Relaxed structures: BeSe

In BeSe, every Se atom was replaced by S or Te. Each began in the structure of BeSe, and the atoms and the lattice relaxed within its symmetry.

BeSe (P4/nmm), relaxed in r2SCAN+D3(BJ) (VASP):
{"group": "P4/nmm", "origin": 2, "cell": {"a": 3.626, "c": 5.612}, "sites": [["Be", "2a", 0.25, 0.75, 0], ["Se", "2c", 0.25, 0.25, 0.762]]}

BeSe (P4/nmm), relaxed in rev-vdW-DF2 (VASP):
{"group": "P4/nmm", "origin": 2, "cell": {"a": 3.633, "c": 5.596}, "sites": [["Be", "2a", 0.25, 0.75, 0], ["Se", "2c", 0.25, 0.25, 0.7579]]}

BeSe (P4/nmm), relaxed in PBEsol+D3 (GPAW):
{"group": "P4/nmm", "origin": 2, "cell": {"a": 3.587, "c": 5.475}, "sites": [["Be", "2a", 0.25, 0.75, 0], ["Se", "2c", 0.25, 0.25, 0.7525]]}

BeSe (P4/nmm), relaxed in r2SCAN+rVV10 (VASP):
{"group": "P4/nmm", "origin": 2, "cell": {"a": 3.638, "c": 5.651}, "sites": [["Be", "2a", 0.25, 0.75, 0], ["Se", "2c", 0.25, 0.25, 0.7632]]}

BeS (P4/nmm), relaxed in r2SCAN+D3(BJ) (VASP):
{"group": "P4/nmm", "origin": 2, "cell": {"a": 3.475, "c": 5.225}, "sites": [["Be", "2a", 0.25, 0.75, 0], ["S", "2c", 0.25, 0.25, 0.7692]]}

BeS (P4/nmm), relaxed in rev-vdW-DF2 (VASP):
{"group": "P4/nmm", "origin": 2, "cell": {"a": 3.478, "c": 5.213}, "sites": [["Be", "2a", 0.25, 0.75, 0], ["S", "2c", 0.25, 0.25, 0.7661]]}

BeS (P4/nmm), relaxed in PBEsol+D3 (GPAW):
{"group": "P4/nmm", "origin": 2, "cell": {"a": 3.445, "c": 5.083}, "sites": [["Be", "2a", 0.25, 0.75, 0], ["S", "2c", 0.25, 0.25, 0.7593]]}

BeTe (P4/nmm), relaxed in r2SCAN+D3(BJ) (VASP):
{"group": "P4/nmm", "origin": 2, "cell": {"a": 3.901, "c": 6.222}, "sites": [["Be", "2a", 0.25, 0.75, 0], ["Te", "2c", 0.25, 0.25, 0.755]]}

BeTe (P4/nmm), relaxed in rev-vdW-DF2 (VASP):
{"group": "P4/nmm", "origin": 2, "cell": {"a": 3.905, "c": 6.163}, "sites": [["Be", "2a", 0.25, 0.75, 0], ["Te", "2c", 0.25, 0.25, 0.7501]]}

BeTe (P4/nmm), relaxed in PBEsol+D3 (GPAW):
{"group": "P4/nmm", "origin": 2, "cell": {"a": 3.847, "c": 6.021}, "sites": [["Be", "2a", 0.25, 0.75, 0], ["Te", "2c", 0.25, 0.25, 0.7447]]}

BeTe (P4/nmm), relaxed in r2SCAN+rVV10 (VASP):
{"group": "P4/nmm", "origin": 2, "cell": {"a": 3.914, "c": 6.256}, "sites": [["Be", "2a", 0.25, 0.75, 0], ["Te", "2c", 0.25, 0.25, 0.7559]]}

BeS (P4/nmm), held on the lattice of BeSe, relaxed in r2SCAN+D3(BJ) (VASP):
{"group": "P4/nmm", "origin": 2, "cell": {"a": 3.626, "c": 5.613}, "sites": [["Be", "2a", 0.25, 0.75, 0], ["S", "2c", 0.25, 0.25, 0.7934]]}

BeS (P4/nmm), held on the lattice of BeSe, relaxed in rev-vdW-DF2 (VASP):
{"group": "P4/nmm", "origin": 2, "cell": {"a": 3.633, "c": 5.596}, "sites": [["Be", "2a", 0.25, 0.75, 0], ["S", "2c", 0.25, 0.25, 0.7904]]}

BeS (P4/nmm), held on the lattice of BeSe, relaxed in PBEsol+D3 (GPAW):
{"group": "P4/nmm", "origin": 2, "cell": {"a": 3.587, "c": 5.475}, "sites": [["Be", "2a", 0.25, 0.75, 0], ["S", "2c", 0.25, 0.25, 0.7838]]}
